Relaxed structures: GeSiO4

Films of GeSiO4 with (001) faces were cut to different thicknesses. Each has the bulk's composition, and bare surfaces. Indices refer to the conventional cell of the ordered crystal (C2). On the tetragonal axes of the simpler crystal in which Si and Ge aren't told apart, (001) is of the type {110}. The in-plane lattice was held at the bulk's, and all atoms relaxed.

GeSiO4 (C2), relaxed in PBEsol (GPAW):
{"group": "C2", "cell": {"a": 12.453, "b": 4.959, "c": 8.864, "beta": 133.92}, "sites": [["Ge", "4c", 0.1706, 0.2386, 0.3439], ["O", "4c", 0.0142, 0.1243, 0.8143], ["O", "4c", 0.1974, 0.3859, 0.1911], ["O", "4c", 0.2014, 0.521, 0.9112], ["O", "4c", 0.2032, 0.467, 0.5241], ["Si", "4c", 0.1783, 0.2632, 0.0012]]}

The (001) surface of GeSiO4 (C2), 6.3 Å film, relaxed in PBEsol (GPAW):
12
Lattice="6.7005 0.0144 0 -1.8439 4.6019 0 0 0 18.6541" pbc="T T F"
O -0.886 2.962 6.288
Ge 5.857 1.68 7.311
O 4.484 0.694 7.807
O 0.504 1.051 8.269
O 2.327 2.924 8.985
Si 2.28 4.535 9.222
Si 1.536 1.566 9.432
O 2.615 0.369 9.669
O 5.227 0.273 10.385
O 0.75 1.868 10.848
Ge 5.777 1.648 11.343
O 4.912 2.615 12.366

The (001) surface of GeSiO4 (C2), 12.7 Å film, relaxed in PBEsol (GPAW):
24
Lattice="6.7005 0.0144 0 -1.8439 4.6019 0 0 0 24.9955" pbc="T T F"
O -0.615 2.933 6.191
Ge -0.635 1.711 7.3
O 4.617 0.938 7.921
O 0.676 1.001 8.255
O 2.23 3.11 8.839
Si 4.215 0.076 9.257
Si 1.614 1.712 9.402
O 2.786 0.654 9.799
O 5.329 0.126 10.457
O 0.735 2.067 10.745
Ge 6.081 1.287 11.54
O 4.883 2.512 11.956
O -0.064 0.53 13.039
Ge 4.773 3.433 13.455
O 3.244 3.073 14.25
O -0.583 3.098 14.538
O 2.736 0.634 15.196
Si 2.853 2.209 15.593
Si 0.258 3.831 15.738
O 1.442 2.795 16.156
O 4.023 2.341 16.741
O -0.629 4.177 17.074
Ge 4.481 3.761 17.696
O 5.466 0.029 18.805

The (001) surface of GeSiO4 (C2), 19.0 Å film, relaxed in PBEsol (GPAW):
36
Lattice="6.7005 0.0144 0 -1.8439 4.6019 0 0 0 31.3369" pbc="T T F"
O -0.674 2.824 6.029
Ge 6.022 1.69 7.213
O 4.566 1.017 7.944
O 0.653 0.977 8.156
O 2.053 3.183 8.751
Si 4.116 0.12 9.238
Si 1.509 1.758 9.325
O 2.718 0.77 9.794
O 5.231 0.046 10.442
O 0.537 2.124 10.603
Ge 6.047 1.194 11.496
O 4.791 2.251 12.141
O 0.213 0.415 12.824
Ge 4.926 3.4 13.469
O 3.464 3.293 14.443
O -0.345 3.101 14.457
O 2.7 0.811 15.116
Si 2.943 2.33 15.665
Si 0.351 3.962 15.672
O 1.576 3.031 16.221
O 4.041 2.188 16.88
O -0.69 4.298 16.894
Ge 4.878 3.381 17.868
O 3.648 4.462 18.513
O -0.93 2.629 19.196
Ge 5.591 1.012 19.841
O 4.078 0.872 20.734
O 0.273 0.73 20.895
O 1.591 2.989 21.543
Si 1.783 4.538 22.012
Si 1.029 1.554 22.099
O 2.25 0.591 22.586
O 2.942 4.565 23.18
O 0.084 1.892 23.393
Ge 5.267 1.387 24.124
O 4.47 2.215 25.308
